Orthorhombic MgTa2O6 from first principles

MgTa2O6 was derived from ZnTa2O6 (Imm2) by replacing Zn by Mg.

Method
Our DFT code relaxed the cell in r2SCAN, with our DFT code's soft PAW datasets, plane waves to 500 eV, Gaussian smearing of 0.02 eV. That geometry also served for the hybrid HSE06 (our DFT code).

Computing times, on virtual CPUs of a shared Intel Xeon server
Method | k-points | One run
r2SCAN (our DFT code) | 7×7×7 | 2.2 min on 1 CPU
r2SCAN+D3(BJ) (our DFT code) | 7×7×7 | 89 s on 1 CPU
HSE06 (our DFT code) | 4×4×4 | 2.5 min on 1 CPU
DD-RSH-CAM (our DFT code) | 4×4×4 | 2.5 min on 1 CPU
HSE06+BSE (VASP) | 6×6×6 | not given
One run is the wall time to compute the 9-atom cell from scratch, at fixed geometry with those k-points, plus any analysis of its bands, orbitals and charges, which differs between methods. One run of DD-RSH-CAM (our DFT code) leaves out the run for its permittivity. The time of a method with +BSE in its name includes its semilocal bands and screening, but not the run whose gap it borrows.

A static permittivity above about 25 can be sensitive to the pseudopotential for Ta. Programs then differ by 10 to 40%, and two that agree can share an error.

Structure
The crystal is orthorhombic (Imm2). Its primitive cell in JSON:
{"lattice_angstrom": [[-2.7951, 3.743, 2.5939], [2.7951, -3.743, 2.5939], [2.7951, 3.743, -2.5939]], "species": ["O", "O", "O", "O", "O", "O", "Mg", "Ta", "Ta"], "fractional": [[0.3843, 0.3843, 0.0], [0.1458, 0.6458, 0.5], [0.6335, 0.0452, 0.0433], [0.002, 0.5903, 0.9567], [0.6335, 0.5903, 0.5883], [0.002, 0.0452, 0.4117], [0.9947, 0.9947, 0.0], [0.2754, 0.5305, 0.7449], [0.7856, 0.5305, 0.2551]]}

Properties
Property | r2SCAN | HSE06
Band gap (eV) | 3.48 | 4.51
Formation energy (eV/atom) | −3.054 | n/a
Volume per atom (Å³) | 12.06 | n/a
Mean static permittivity | 99.2 | n/a

In r2SCAN the gap is indirect; the valence edge is mainly O p; the conduction edge is mainly Ta d. The hybrid DD-RSH-CAM in our DFT code disagrees on the band gap, giving 5.66 eV. Excitons were added by the Bethe-Salpeter equation (HSE06+BSE, in VASP), on PBEsol bands moved rigidly to the gap of HSE06. The equation's k-mesh and limited bands can put its refractive index 5% off, or 10% near the absorption edge. HSE06's gap is often 1 to 3 eV too narrow in a wide-gap crystal, and about 1 eV in a thin film, which puts the excitons too low by as much, and an index up to 15% too high. In HSE06+BSE, the mean refractive index at 589 nm is 2.34.

Experiment
A sample of this composition has been made, with a cell that fits P42/mnm (quoted by Law et al., 2014).

Stability
At 0 K, r2SCAN finds no imaginary vibration at the zone centre, though the machine-learned potential MACE-MPA-0 finds it unstable, with imaginary vibration in a supercell of 72 atoms (down to 60i cm⁻¹).